Relaxed structures: SrTiO3

In SrTiO3, one Sr atom in 8 was replaced by Na, Cd or La. All runs used one cell of 40 atoms, in which the atoms and the lattice relaxed.

Na substituting for Sr in SrTiO3 (Pm-3m), 1 in 8, relaxed in PBE (Quantum ESPRESSO):
{"group": "Pm-3m", "cell": {"a": 7.866}, "sites": [["Na", "1a", 0, 0, 0], ["O", "12i", 0, 0.2528, 0.2528], ["O", "12j", 0.2503, 0.2503, 0.5], ["Sr", "1b", 0.5, 0.5, 0.5], ["Sr", "3c", 0, 0.5, 0.5], ["Sr", "3d", 0, 0, 0.5], ["Ti", "8g", 0.2484, 0.2484, 0.2484]]}

Cd substituting for Sr in SrTiO3 (Pm-3m), 1 in 8, relaxed in PBE (Quantum ESPRESSO):
{"group": "Pm-3m", "cell": {"a": 7.861}, "sites": [["Cd", "1a", 0, 0, 0], ["O", "12i", 0, 0.2495, 0.2495], ["O", "12j", 0.2495, 0.2495, 0.5], ["Sr", "1b", 0.5, 0.5, 0.5], ["Sr", "3c", 0, 0.5, 0.5], ["Sr", "3d", 0, 0, 0.5], ["Ti", "8g", 0.2492, 0.2492, 0.2492]]}

La substituting for Sr in SrTiO3 (Pm-3m), 1 in 8, relaxed in PBE (Quantum ESPRESSO):
{"group": "Pm-3m", "cell": {"a": 7.88}, "sites": [["La", "1a", 0, 0, 0], ["O", "12i", 0, 0.2458, 0.2458], ["O", "12j", 0.249, 0.249, 0.5], ["Sr", "1b", 0.5, 0.5, 0.5], ["Sr", "3c", 0, 0.5, 0.5], ["Sr", "3d", 0, 0, 0.5], ["Ti", "8g", 0.2505, 0.2505, 0.2505]]}
